Relaxed structures: BiBO3

Films of BiBO3 were cut with (001) or (100) faces. Each has the bulk's composition, and bare surfaces. The in-plane lattice was held at the bulk's, and all atoms relaxed.

BiBO3 (P21/c), relaxed in HSE06:
{"group": "P2_1/c", "cell": {"a": 6.623, "b": 5.068, "c": 8.43, "beta": 108.79}, "sites": [["B", "4e", 0.2854, 0.2476, 0.3842], ["Bi", "4e", 0.2461, 0.7255, 0.6224], ["O", "4e", 0.1651, 0.1312, 0.9687], ["O", "4e", 0.2551, 0.5183, 0.8525], ["O", "4e", 0.4257, 0.1093, 0.829]]}

BiBO3 (P21/c), relaxed in PBEsol:
{"group": "P2_1/c", "cell": {"a": 6.576, "b": 5.035, "c": 8.348, "beta": 109.87}, "sites": [["B", "4e", 0.2865, 0.2443, 0.3881], ["Bi", "4e", 0.2417, 0.7421, 0.6222], ["O", "4e", 0.1615, 0.129, 0.968], ["O", "4e", 0.2613, 0.5275, 0.8644], ["O", "4e", 0.4239, 0.1135, 0.8268]]}

BiBO3 (P21/c), relaxed in r2SCAN:
{"group": "P2_1/c", "cell": {"a": 6.616, "b": 5.052, "c": 8.319, "beta": 109.25}, "sites": [["B", "4e", 0.2896, 0.2472, 0.3878], ["Bi", "4e", 0.2413, 0.7395, 0.6237], ["O", "4e", 0.1651, 0.1228, 0.9663], ["O", "4e", 0.2614, 0.5223, 0.8631], ["O", "4e", 0.4297, 0.1151, 0.8281]]}

BiBO3 (P21/c), relaxed in r2SCAN+D3(BJ):
{"group": "P2_1/c", "cell": {"a": 6.588, "b": 5.038, "c": 8.264, "beta": 109.55}, "sites": [["B", "4e", 0.2904, 0.2478, 0.3882], ["Bi", "4e", 0.2388, 0.7443, 0.6243], ["O", "4e", 0.1644, 0.1191, 0.9646], ["O", "4e", 0.2623, 0.5228, 0.8657], ["O", "4e", 0.4308, 0.1166, 0.8272]]}

The (001) surface of BiBO3 (P21/c), 7.9 Å film, relaxed in HSE06:
20
Lattice="6.623 0 0 0 5.0681 0 0 0 19.6457" pbc="T T F"
O 1.751 1.777 6.405
Bi 3.727 1.325 6.817
O 0.571 4.837 6.908
B 0.679 1.131 6.953
O 6.285 1.865 7.542
O 3.912 3.22 7.709
B 2.963 3.922 8.421
O 3.166 0.222 8.531
Bi 6.521 3.734 8.568
O 1.937 3.308 9.071
O 0.4 0.774 10.574
Bi 2.44 1.199 11.077
O 5.795 2.756 11.115
B 5.998 1.388 11.225
O 5.049 0.686 11.936
O 2.676 4.4 12.104
O 1.766 2.303 12.738
B 1.659 3.665 12.693
Bi 5.234 3.859 12.829
O 0.586 4.311 13.241

The (001) surface of BiBO3 (P21/c), 7.9 Å film, relaxed in PBEsol:
20
Lattice="6.576 0 0 0 5.0352 0 0 0 19.6457" pbc="T T F"
O 1.802 1.857 6.507
Bi 3.774 1.288 6.92
O 0.717 4.802 6.942
B 0.744 1.137 7.005
O 6.24 1.821 7.569
O 3.963 3.214 7.806
B 2.983 3.875 8.531
Bi 6.491 3.735 8.608
O 3.169 0.218 8.673
O 1.963 3.229 9.173
O 0.358 0.711 10.472
Bi 2.406 1.217 11.037
O 5.729 2.735 10.972
B 5.914 1.357 11.115
O 4.935 0.697 11.84
O 2.657 4.339 12.076
B 1.577 3.655 12.641
O 1.604 2.285 12.704
Bi 5.124 3.805 12.725
O 0.519 4.375 13.139

The (001) surface of BiBO3 (P21/c), 7.9 Å film, relaxed in r2SCAN:
20
Lattice="6.6149 0 0 0 5.0518 0 0 0 19.6457" pbc="T T F"
O 1.748 1.832 6.482
Bi 3.724 1.302 6.865
O 0.626 4.827 6.937
B 0.686 1.142 7.001
O 6.251 1.844 7.585
O 3.912 3.199 7.776
B 2.945 3.888 8.483
O 3.142 0.21 8.597
Bi 6.49 3.747 8.606
O 1.92 3.267 9.13
O 0.415 0.741 10.516
Bi 2.46 1.221 11.039
O 5.808 2.736 11.049
B 6.005 1.362 11.163
O 5.037 0.674 11.87
O 2.699 4.37 12.06
B 1.649 3.668 12.644
O 1.709 2.301 12.708
Bi 5.225 3.828 12.781
O 0.586 4.358 13.164

The (001) surface of BiBO3 (P21/c), 7.9 Å film, relaxed in r2SCAN+D3(BJ):
20
Lattice="6.5893 0 0 0 5.0394 0 0 0 19.6457" pbc="T T F"
O 1.753 1.837 6.505
Bi 3.73 1.293 6.88
O 0.636 4.814 6.95
B 0.691 1.141 7.016
O 6.226 1.837 7.599
O 3.908 3.188 7.797
B 2.942 3.875 8.505
O 3.145 0.21 8.619
Bi 6.458 3.745 8.623
O 1.915 3.258 9.153
O 0.41 0.738 10.493
Bi 2.457 1.225 11.023
O 5.77 2.729 11.027
B 5.973 1.355 11.14
O 5.007 0.669 11.848
O 2.689 4.356 12.047
B 1.634 3.66 12.63
O 1.689 2.295 12.696
Bi 5.186 3.813 12.765
O 0.573 4.357 13.141

The (100) surface of BiBO3 (P21/c), 12.4 Å film, relaxed in HSE06:
40
Lattice="5.0681 0 0 0 8.428 0 0 0 23.3713" pbc="T T F"
O 2.009 3.394 6.464
O 0.525 7.608 6.464
Bi 3.789 0.216 6.985
Bi 3.814 4.43 6.985
B 1.292 2.562 7.26
O 4.976 2.569 7.264
B 1.242 6.776 7.26
O 2.627 6.783 7.264
O 1.936 1.635 8.075
O 0.598 5.849 8.075
O 4.426 0.026 8.98
O 3.177 4.24 8.98
B 3.856 3.49 9.911
B 3.746 7.704 9.911
Bi 1.381 1.433 10.144
Bi 1.153 5.647 10.144
O 0.111 3.72 10.199
O 2.423 7.934 10.199
O 3.202 2.525 10.632
O 4.4 6.739 10.632
O 1.866 1.392 12.739
O 0.668 5.606 12.739
O 4.957 0.197 13.172
Bi 3.687 2.484 13.227
O 2.645 4.411 13.172
Bi 3.915 6.698 13.227
B 1.212 0.427 13.46
B 1.322 4.641 13.46
O 0.643 3.891 14.391
O 1.891 8.105 14.391
O 3.132 2.282 15.296
O 4.47 6.496 15.296
O 0.093 1.348 16.107
B 3.777 1.355 16.111
O 2.442 5.562 16.107
B 3.826 5.569 16.111
Bi 1.279 3.701 16.386
Bi 1.255 7.915 16.386
O 3.059 0.523 16.907
O 4.544 4.737 16.907

The (100) surface of BiBO3 (P21/c), 12.4 Å film, relaxed in PBEsol:
40
Lattice="5.0352 0 0 0 8.3476 0 0 0 23.3713" pbc="T T F"
O 1.916 3.518 6.528
O 0.602 7.692 6.528
Bi 3.789 0.37 7.038
Bi 3.763 4.544 7.038
O 4.899 2.54 7.296
B 1.258 2.613 7.305
O 2.654 6.714 7.296
B 1.26 6.786 7.305
O 1.952 1.705 8.113
O 0.566 5.879 8.113
O 4.405 0.106 9.056
O 3.148 4.28 9.056
B 3.841 3.473 9.94
B 3.712 7.647 9.94
Bi 1.302 1.452 10.183
O 0.155 3.644 10.176
Bi 1.215 5.626 10.183
O 2.362 7.817 10.176
O 3.179 2.523 10.682
O 4.373 6.696 10.682
O 1.856 1.357 12.689
O 0.662 5.531 12.689
O 4.88 0.236 13.195
Bi 3.733 2.428 13.188
O 2.673 4.41 13.195
Bi 3.82 6.602 13.188
B 1.195 0.407 13.431
B 1.323 4.581 13.431
O 0.63 3.774 14.315
O 1.887 7.947 14.315
O 3.083 2.175 15.258
O 4.47 6.349 15.258
O 0.136 1.339 16.075
B 3.778 1.267 16.066
B 3.775 5.441 16.066
O 2.381 5.513 16.075
Bi 1.246 3.51 16.333
Bi 1.272 7.684 16.333
O 3.12 0.362 16.844
O 4.433 4.536 16.844

The (100) surface of BiBO3 (P21/c), 12.4 Å film, relaxed in r2SCAN:
40
Lattice="5.0518 0 0 0 8.3214 0 0 0 23.3713" pbc="T T F"
O 1.962 3.436 6.498
O 0.564 7.596 6.498
Bi 3.783 0.321 6.99
Bi 3.794 4.482 6.99
O 4.936 2.54 7.289
B 1.273 2.573 7.291
B 1.253 6.734 7.291
O 2.642 6.701 7.289
O 1.941 1.66 8.107
O 0.585 5.821 8.107
O 4.411 0.086 8.995
O 3.167 4.246 8.995
B 3.837 3.463 9.91
B 3.741 7.624 9.91
Bi 1.319 1.423 10.175
O 0.124 3.644 10.173
Bi 1.207 5.584 10.175
O 2.402 7.805 10.173
O 3.159 2.529 10.651
O 4.418 6.69 10.651
O 1.893 1.338 12.72
O 0.633 5.499 12.72
O 4.928 0.224 13.198
Bi 3.733 2.445 13.196
O 2.65 4.384 13.198
Bi 3.845 6.605 13.196
B 1.215 0.405 13.462
B 1.311 4.565 13.462
O 0.641 3.782 14.377
O 1.885 7.943 14.377
O 3.11 2.208 15.264
O 4.467 6.368 15.264
O 0.116 1.328 16.083
B 3.778 1.294 16.08
O 2.41 5.488 16.083
B 3.799 5.455 16.08
Bi 1.268 3.546 16.382
Bi 1.258 7.707 16.382
O 3.09 0.432 16.873
O 4.488 4.593 16.873

The (100) surface of BiBO3 (P21/c), 12.4 Å film, relaxed in r2SCAN+D3(BJ):
40
Lattice="5.0394 0 0 0 8.2611 0 0 0 23.3713" pbc="T T F"
O 1.955 3.431 6.517
O 0.564 7.562 6.517
Bi 3.772 0.362 6.999
Bi 3.787 4.493 6.999
O 4.921 2.527 7.303
B 1.27 2.567 7.31
B 1.249 6.698 7.31
O 2.638 6.658 7.303
O 1.939 1.659 8.131
O 0.581 5.79 8.131
O 4.396 0.108 9.004
O 3.163 4.238 9.004
B 3.823 3.444 9.915
B 3.736 7.575 9.915
Bi 1.295 1.41 10.195
O 0.125 3.605 10.175
Bi 1.225 5.541 10.195
O 2.395 7.736 10.175
O 3.135 2.526 10.662
O 4.424 6.656 10.662
O 1.905 1.314 12.709
O 0.615 5.444 12.709
O 4.914 0.234 13.196
Bi 3.744 2.429 13.176
O 2.645 4.365 13.196
Bi 3.815 6.56 13.176
B 1.216 0.396 13.457
B 1.303 4.526 13.457
O 0.643 3.732 14.367
O 1.876 7.862 14.367
O 3.1 2.18 15.24
O 4.459 6.311 15.24
O 0.119 1.313 16.069
B 3.769 1.272 16.061
O 2.401 5.443 16.069
B 3.79 5.403 16.061
Bi 1.267 3.477 16.372
Bi 1.253 7.608 16.372
O 3.084 0.408 16.854
O 4.475 4.539 16.854
